Relaxed structures: SrRuO3

In SrRuO3, every Ru atom was replaced by Ti or Zr. Each began in the structure of SrRuO3, and the atoms and the lattice relaxed within its symmetry.

SrZrO3 (P4/mmm), held on the lattice of SrRuO3, relaxed in PBE (VASP):
{"group": "P4/mmm", "cell": {"a": 3.99, "c": 3.923}, "sites": [["O", "1b", 0, 0, 0.5], ["O", "2f", 0, 0.5, 0], ["Sr", "1d", 0.5, 0.5, 0.5], ["Zr", "1a", 0, 0, 0]]}
